Relaxed structures: Pd6ZnHg

One point defect at a time was put into Pd6ZnHg: Pd vacancy (site 1 of 2); Zn-on-Pd antisite (site 1 of 2); Zn-on-Pd antisite (site 2 of 2). The perfect cell has 24 atoms. Its lattice was held, and the atoms relaxed.

A neutral Pd vacancy (site 1 of 2) in Pd6ZnHg (P-6m2), 24-atom cell, relaxed in LDA:
23
Lattice="5.4703 0 4.5053 -2.7351 4.7374 4.5053 -2.7351 -4.7374 4.5053" pbc="T T T"
Pd 0 -1.601 3.346
Pd -1.392 0.786 3.365
Pd 1.371 0.79 3.351
Zn 0.03 -3.148 5.631
Pd -1.332 -0.813 5.625
Pd 1.361 -0.769 5.636
Pd 4.138 -0.68 5.645
Zn -2.735 1.572 5.632
Pd -0.026 1.589 5.613
Zn 2.705 1.589 5.633
Pd -1.403 4.058 5.619
Hg -2.738 -1.624 7.814
Pd 1.364 -3.947 7.912
Pd 0 -1.627 7.884
Pd -4.078 0.786 7.898
Pd -1.374 0.774 7.88
Pd 1.374 0.774 7.888
Pd 2.735 3.136 7.918
Hg 0 3.153 7.884
Hg 2.738 -1.624 7.955
Pd -1.361 -0.769 10.133
Pd 1.332 -0.813 10.143
Pd 0.026 1.589 10.156

A neutral Zn-on-Pd antisite (site 1 of 2) in Pd6ZnHg (P-6m2), 24-atom cell, relaxed in LDA:
24
Lattice="5.4703 0 4.5053 -2.7351 4.7374 4.5053 -2.7351 -4.7374 4.5053" pbc="T T T"
Pd 0.007 -1.548 3.343
Pd -1.382 0.842 3.334
Pd 1.375 0.843 3.329
Zn -2.735 -3.265 5.632
Zn 0.101 -3.167 5.633
Pd -1.357 -0.911 5.618
Pd 1.347 -0.801 5.614
Pd 4.118 -0.731 5.63
Pd -0.046 1.522 5.622
Zn -2.735 1.554 5.632
Zn 2.634 1.571 5.631
Pd -1.383 4.006 5.633
Pd 1.36 -3.894 7.934
Pd 0 -1.556 7.884
Hg -2.737 -1.547 7.906
Hg 2.737 -1.547 7.863
Pd -4.088 0.842 7.929
Pd -1.384 0.809 7.878
Pd 1.384 0.809 7.891
Hg 0 3.168 7.884
Pd 2.728 3.189 7.921
Pd 0.046 1.522 10.147
Pd 1.357 -0.911 10.15
Pd -1.347 -0.801 10.155

A neutral Zn-on-Pd antisite (site 2 of 2) in Pd6ZnHg (P-6m2), 24-atom cell, relaxed in LDA:
24
Lattice="5.4703 0 4.5053 -2.7351 4.7374 4.5053 -2.7351 -4.7374 4.5053" pbc="T T T"
Pd 0.025 -1.549 3.383
Pd -1.383 0.82 3.403
Pd 1.409 0.905 3.399
Pd -2.735 -3.211 5.632
Zn 0.002 -3.214 5.578
Pd 4.116 -0.786 5.626
Pd -0.01 1.512 5.648
Zn -2.735 1.569 5.632
Pd -1.381 3.952 5.638
Pd -1.336 -0.848 5.675
Pd 1.346 -0.842 5.67
Zn 2.733 1.524 5.686
Pd 1.326 -3.832 7.865
Hg -2.778 -1.564 7.883
Hg 2.778 -1.564 7.886
Zn 0 -1.48 7.884
Pd -4.087 0.82 7.861
Pd -1.373 0.789 7.882
Pd 1.373 0.789 7.887
Hg 0 3.197 7.884
Pd 2.711 3.189 7.88
Pd -1.346 -0.842 10.098
Pd 1.336 -0.848 10.093
Pd 0.01 1.512 10.121
